Magnetic moments of Cr3AsF12 (Im-3m)

The starting structure is that of Cu3AsF12 (Im-3m), with Cu replaced by Cr.

Method
VASP relaxed the atoms and the lattice in PBE+U, with PBE PAW potentials (F, Cr_pv, As), a 520 eV cutoff, Gaussian smearing of 0.05 eV, U = 3.7 eV on Cr d and 4×4×4 k-points along the computed cell's own vectors. r2SCAN was run once at that geometry, with no U, from the same starting spins. Its potential for Cr has the 3p shell in the core. The spins are collinear and spin–orbit coupling is left out, so no moment has an orbital part. An atom's moment is the part within a sphere round it, so the atoms' moments needn't add up to the cell's. In a test, such moments on V to Ni lay typically 0.2 to 0.4 μB from measured ordered moments. In a test, a search of spin orders like the one below ended with antiparallel spins for three in four known antiferromagnets, and with parallel ones for seven in eight ferromagnets.

Computing times, on virtual CPUs of a shared Intel Xeon server
Method | k-points | Work | Runs | Total CPU time
PBE+U (VASP) | 4×4×4 | 1 cell of 16 atoms, relaxed | 5 | 48 min
r2SCAN (VASP) | 4×4×4 | 1 cell of 16 atoms, fixed geometry | 1 | 43 min
A total includes any relaxation, mostly from another method's geometry, and further runs for band edges, spin states, other properties or references, whose cells and meshes can differ.

A machine-learned potential finds that the relaxed structure, once disturbed, distorts and gains about 15 meV per atom or more. The PBE+U formation energy is against the pure elements, each relaxed by the same method but with no U on Cr. It includes the fitted corrections of Wang et al. (2021) that the Materials Project uses: −0.462 eV for each F and −1.999 eV for each Cr. In a test on known compounds, such values lay typically 0.05 eV per atom from measured enthalpies, and over 0.18 in one case of ten. It doesn't show whether the crystal is stable against other compounds.

Results
Net spin moment of the 16-atom cell: PBE+U gives 3.00 μB, r2SCAN gives 3.00 μB
Formation energy: PBE+U gives −2.840 eV/atom
Volume: PBE+U gives 15.30 Å³ per atom

In PBE+U the state given has antiparallel spins that don't cancel, and a gap at the computed k-points. Its spins started with sizes of 4 μB on Cr. The crystal was first relaxed from a start with parallel spins, and one other pattern of signs was then tried at that geometry. That lay 19 meV per atom of Cr below the first state, so it was relaxed in its turn and is the one given. The first had parallel spins, with a net moment of 9.00 μB for this cell. An order that wasn't tried may lie lower. The relaxation kept the symmetry of the atoms and their starting spins. Any distortions of under 0.02 Å were then averaged out.

Structure
The crystal is cubic (Im-3m). Its 16-atom cell in JSON:
{"lattice_angstrom": [[-3.9409, 3.9409, 3.9409], [3.9409, -3.9409, 3.9409], [3.9409, 3.9409, -3.9409]], "species": ["F", "F", "F", "F", "F", "F", "F", "F", "F", "F", "F", "F", "Cr", "Cr", "Cr", "As"], "fractional": [[0.25, 0.75, 0.5], [0.7444, 0.0, 0.7444], [0.0, 0.7444, 0.7444], [0.0, 0.2556, 0.2556], [0.2556, 0.2556, 0.0], [0.2556, 0.0, 0.2556], [0.7444, 0.7444, 0.0], [0.75, 0.25, 0.5], [0.5, 0.25, 0.75], [0.5, 0.75, 0.25], [0.25, 0.5, 0.75], [0.75, 0.5, 0.25], [0.5, 0.0, 0.5], [0.0, 0.5, 0.5], [0.5, 0.5, 0.0], [0.0, 0.0, 0.0]]}

Spin moments in μB, in the same order of atoms:
PBE+U: 0.01 0.00 0.00 0.00 0.00 0.00 0.00 0.01 0.00 0.00 0.00 0.00 2.90 2.90 −2.91 −0.01
r2SCAN: 0.03 0.01 0.01 0.01 −0.01 0.01 −0.01 0.03 0.00 0.00 0.00 0.00 2.86 2.86 −2.87 −0.01